Computed properties of MgZn3O2S2 (Pmm2)

MgZn3O2S2 was built from Mg2OS (Pmmn) by replacing 75% of the Mg by Zn in an ordered pattern.

How was it computed?
Structure relaxed by HSE06 in our DFT code. Also run on that structure: G0W0@r2SCAN (VASP). Relaxed separately: r2SCAN (our DFT code).

Computing times, on virtual CPUs of a shared AMD EPYC server
Method | k-points | One run
HSE06 (our DFT code) | 7×6×3 | 78 s on 2 CPUs
r2SCAN (our DFT code) | 7×6×3 | 29 s on 1 CPU
HISS (our DFT code) | 4×4×2 | 61 s on 1 CPU
G0W0@r2SCAN (VASP) | 4×4×2 | not given
evGW@r2SCAN (VASP) | 3×3×2 | not given
One run is the wall time to compute the 8-atom cell from scratch, at fixed geometry with those k-points, plus any analysis of its bands, orbitals and charges, which differs between methods. Semilocal runs correct the energies, forces and stresses of HISS (our DFT code) for a coarse k-mesh, and a single run's time leaves them out.

A machine-learned potential finds that this structure, once disturbed, distorts and gains at least 131 meV per atom. The G0W0@r2SCAN gap is rough, as its basis and k-mesh aren't fully converged.

What does the calculation predict?
Property | Method and value
Band gap (eV) | HSE06 gives 2.37, G0W0@r2SCAN gives 2.62, r2SCAN gives 1.74
Volume per atom (Å³) | HSE06 gives 13.56, r2SCAN gives 13.48
Harmonic-mean electron mass (m_e) | r2SCAN gives 0.325

In HSE06 the gap is indirect. evGW@r2SCAN tends to overestimate gaps. The self-consistent evGW@r2SCAN in the program VASP gives a band gap of 2.93 eV. All-electron WC in the program FLEUR disagrees on the band gap, giving 1.05 eV. LDA in our DFT code disagrees on the band gap, giving 1.07 eV. mBEEF in the program VASP has no result, as its relaxation didn't settle in 14 steps.

What is known of its stability?
At 0 K, HSE06 finds it unstable, with imaginary vibration at the zone centre (down to 95i cm⁻¹).

Where are the atoms?
The crystal is orthorhombic (Pmm2). Its primitive cell in POSCAR format:
MgZn3O2S2
1.0
3.5491 0 0
0 4.0384 0
0 0 7.5702
O Zn Mg S
2 3 1 2
Direct
0 0 0.4167
0.5 0.5 0.5822
0 0 0.1499
0.5 0.5 0.8495
0.5 0 0.5644
0 0.5 0.4383
0 0 0.8404
0.5 0.5 0.1586

Mg has 4 O at 2.03 to 2.08 and 2 S at 2.76 Å.